Relaxed structures: Rb2NbSeCl5

In Rb2NbSeCl5, one Nb atom in 4 was replaced by Mo or W. All runs used one cell of 36 atoms, in which the atoms and the lattice relaxed.

Rb2NbSeCl5 (I4mm), relaxed in r2SCAN (VASP):
{"group": "I4mm", "cell": {"a": 7.139, "c": 10.315}, "sites": [["Cl", "2a", 0, 0, 0.5193], ["Cl", "8c", 0.2379, 0.2379, 0.7472], ["Nb", "2a", 0, 0, 0.7717], ["Rb", "4b", 0, 0.5, 0.0001], ["Se", "2a", 0, 0, 0.9974]]}

Rb2NbSeCl5 (I4mm), relaxed in PBEsol (GPAW):
{"group": "I4mm", "cell": {"a": 7.045, "c": 10.143}, "sites": [["Cl", "2a", 0, 0, 0.5184], ["Cl", "8c", 0.2396, 0.2396, 0.747], ["Nb", "2a", 0, 0, 0.7715], ["Rb", "4b", 0, 0.5, 0.4992], ["Se", "2a", 0, 0, 0.0013]]}

Mo substituting for Nb in Rb2NbSeCl5 (I4mm), 1 in 4, spin-polarized, relaxed in r2SCAN (VASP):
{"group": "I4mm", "cell": {"a": 10.155, "c": 20.232}, "sites": [["Cl", "2a", 0, 0, 0.2372], ["Cl", "2a", 0, 0, 0.7429], ["Cl", "4b", 0, 0.5, 0.4928], ["Cl", "8d", 0, 0.2351, 0.1236], ["Cl", "8d", 0, 0.2369, 0.6274], ["Cl", "8d", 0, 0.263, 0.8776], ["Cl", "8d", 0, 0.2631, 0.377], ["Mo", "2a", 0, 0, 0.1096], ["Nb", "2a", 0, 0, 0.6157], ["Nb", "4b", 0, 0.5, 0.3651], ["Rb", "8c", 0.2466, 0.2466, 0.2482], ["Rb", "8c", 0.2478, 0.2478, 0.5026], ["Se", "2a", 0, 0, 0.5005], ["Se", "2a", 0, 0, 0.9977], ["Se", "4b", 0, 0.5, 0.2501]]}

Mo substituting for Nb in Rb2NbSeCl5 (I4mm), 1 in 4, spin-polarized, relaxed in PBEsol (GPAW):
{"group": "I4mm", "cell": {"a": 10.025, "c": 19.849}, "sites": [["Cl", "2a", 0, 0, 0.2373], ["Cl", "2a", 0, 0, 0.744], ["Cl", "4b", 0, 0.5, 0.4937], ["Cl", "8d", 0, 0.2361, 0.1232], ["Cl", "8d", 0, 0.2387, 0.6278], ["Cl", "8d", 0, 0.2613, 0.8778], ["Cl", "8d", 0, 0.2614, 0.3772], ["Mo", "2a", 0, 0, 0.1086], ["Nb", "2a", 0, 0, 0.6161], ["Nb", "4b", 0, 0.5, 0.3653], ["Rb", "8c", 0.246, 0.246, 0.2487], ["Rb", "8c", 0.2477, 0.2477, 0.5034], ["Se", "2a", 0, 0, 0.4986], ["Se", "2a", 0, 0, 0.9945], ["Se", "4b", 0, 0.5, 0.2479]]}

W substituting for Nb in Rb2NbSeCl5 (I4mm), 1 in 4, spin-polarized, relaxed in r2SCAN (VASP):
{"group": "I4mm", "cell": {"a": 10.143, "c": 20.331}, "sites": [["Cl", "2a", 0, 0, 0.2374], ["Cl", "2a", 0, 0, 0.7419], ["Cl", "4b", 0, 0.5, 0.4919], ["Cl", "8d", 0, 0.2347, 0.1256], ["Cl", "8d", 0, 0.2371, 0.6266], ["Cl", "8d", 0, 0.2628, 0.3764], ["Cl", "8d", 0, 0.2629, 0.8769], ["Nb", "2a", 0, 0, 0.6145], ["Nb", "4b", 0, 0.5, 0.3644], ["Rb", "8c", 0.2492, 0.2492, 0.5021], ["Rb", "8c", 0.2497, 0.2497, 0.249], ["Se", "2a", 0, 0, 0.5], ["Se", "2a", 0, 0, 0.9999], ["Se", "4b", 0, 0.5, 0.25], ["W", "2a", 0, 0, 0.1121]]}

W substituting for Nb in Rb2NbSeCl5 (I4mm), 1 in 4, spin-polarized, relaxed in PBEsol (GPAW):
{"group": "I4mm", "cell": {"a": 10.007, "c": 19.977}, "sites": [["Cl", "2a", 0, 0, 0.2377], ["Cl", "2a", 0, 0, 0.7428], ["Cl", "4b", 0, 0.5, 0.4926], ["Cl", "8d", 0, 0.2361, 0.1253], ["Cl", "8d", 0, 0.239, 0.6269], ["Cl", "8d", 0, 0.2611, 0.8772], ["Cl", "8d", 0, 0.2611, 0.3766], ["Nb", "2a", 0, 0, 0.6147], ["Nb", "4b", 0, 0.5, 0.3646], ["Rb", "8c", 0.2487, 0.2487, 0.5028], ["Rb", "8c", 0.2499, 0.2499, 0.2495], ["Se", "2a", 0, 0, 0.4981], ["Se", "2a", 0, 0, 0.9971], ["Se", "4b", 0, 0.5, 0.248], ["W", "2a", 0, 0, 0.1114]]}
